Computed properties of La3Al2Tl2Sn2 (Cm)

La3Al2Tl2Sn2 was built from La3Ga4Sn2 (C2/m) by replacing Ga by Tl, then replacing 50% of the Tl by Al in an ordered pattern.

VASP relaxed the cell in r2SCAN, with PBE PAW potentials (Al, Sn_d, La, Tl_d), a 450 eV cutoff, Gaussian smearing of 0.1 eV. A copy was also relaxed with PBEsol (VASP) and TM (VASP).

Computing times, on virtual CPUs of a shared Intel Xeon server
Method | k-points | One run
r2SCAN (VASP) | 8×8×4 | 5.2 min on 16 CPUs
PBEsol (VASP) | 8×8×4 | 3.6 min on 6 CPUs
TM (VASP) | 8×8×4 | 8.2 min on 16 CPUs
One run is the wall time to compute the 9-atom cell from scratch, at fixed geometry with those k-points, plus any analysis of its bands, orbitals and charges, which differs between methods.

TM is Tao and Mo's meta-GGA, which comes from an expansion of the density matrix. The density of states is a broadened average over interpolated bands, and can be 20% or more from the value at the Fermi level itself.

data_La3Al2Tl2Sn2
_symmetry_space_group_name_H-M 'Cm'
_symmetry_Int_Tables_number 8
_cell_length_a 12.241
_cell_length_b 4.623
_cell_length_c 9.24
_cell_angle_alpha 90
_cell_angle_beta 100.43
_cell_angle_gamma 90
loop_
_atom_site_label
_atom_site_fract_x
_atom_site_fract_y
_atom_site_fract_z
Al1 0.9748 0 0.6431
Tl1 0.0132 0 0.3621
Tl2 0.7011 0 0.0191
Al2 0.3042 0 0.9704
Sn1 0.6382 0 0.304
Sn2 0.3723 0 0.705
La1 0.0004 0 0.9977
La2 0.6651 0 0.6672
La3 0.3307 0 0.3314

Property | r2SCAN | PBEsol | TM
Formation energy (eV/atom) | −0.587 | −0.519 | −0.535
Volume per atom (Å³) | 28.57 | 27.32 | 27.29
Density of states within 0.4 eV of E_F (states/eV per atom) | 0.35 | 0.39 | 0.40

It has no band gap in r2SCAN. r2SCAN in the program GPAW has no result, as it didn't converge within the allowed steps. The machine-learned potential SevenNet-0 has no result, as it relaxes the crystal to another structure.

Its r2SCAN energy of mixing from La3Tl4Sn2 and La3Al4Sn2 in the C2/m structure is +41 meV/atom.